Relaxed structures: Ba2CoAuN

In Ba2CoAuN, every Au atom was replaced by Cu or Ag. Each began in the structure of Ba2CoAuN, and the atoms and the lattice relaxed within its symmetry.

Ba2CoAuN (P4/mmm), relaxed in MS0 (VASP):
{"group": "P4/mmm", "cell": {"a": 5.747, "c": 3.527}, "sites": [["Au", "1c", 0.5, 0.5, 0], ["Ba", "2e", 0, 0.5, 0.5], ["Co", "1a", 0, 0, 0], ["N", "1b", 0, 0, 0.5]]}

Ba2CoCuN (P4/mmm), unstable to distortion according to a learned potential, relaxed in MS0 (VASP):
{"group": "P4/mmm", "cell": {"a": 5.692, "c": 3.512}, "sites": [["Ba", "2e", 0, 0.5, 0.5], ["Co", "1a", 0, 0, 0], ["Cu", "1c", 0.5, 0.5, 0], ["N", "1b", 0, 0, 0.5]]}

Ba2CoAgN (P4/mmm), relaxed in MS0 (VASP):
{"group": "P4/mmm", "cell": {"a": 5.795, "c": 3.528}, "sites": [["Ag", "1c", 0.5, 0.5, 0], ["Ba", "2e", 0, 0.5, 0.5], ["Co", "1a", 0, 0, 0], ["N", "1b", 0, 0, 0.5]]}

Ba2CoCuN (P4/mmm), held on the lattice of Ba2CoAuN, spin-polarized, relaxed in r2SCAN (VASP):
{"group": "P4/mmm", "cell": {"a": 5.746, "c": 3.537}, "sites": [["Ba", "2e", 0, 0.5, 0.5], ["Co", "1a", 0, 0, 0], ["Cu", "1c", 0.5, 0.5, 0], ["N", "1b", 0, 0, 0.5]]}

Ba2CoCuN (P4/mmm), held on the lattice of Ba2CoAuN, spin-polarized, relaxed in PBEsol (VASP):
{"group": "P4/mmm", "cell": {"a": 5.653, "c": 3.512}, "sites": [["Ba", "2e", 0, 0.5, 0.5], ["Co", "1a", 0, 0, 0], ["Cu", "1c", 0.5, 0.5, 0], ["N", "1b", 0, 0, 0.5]]}

Ba2CoCuN (P4/mmm), held on the lattice of Ba2CoAuN, spin-polarized, relaxed in MS0 (VASP):
{"group": "P4/mmm", "cell": {"a": 5.747, "c": 3.527}, "sites": [["Ba", "2e", 0, 0.5, 0.5], ["Co", "1a", 0, 0, 0], ["Cu", "1c", 0.5, 0.5, 0], ["N", "1b", 0, 0, 0.5]]}
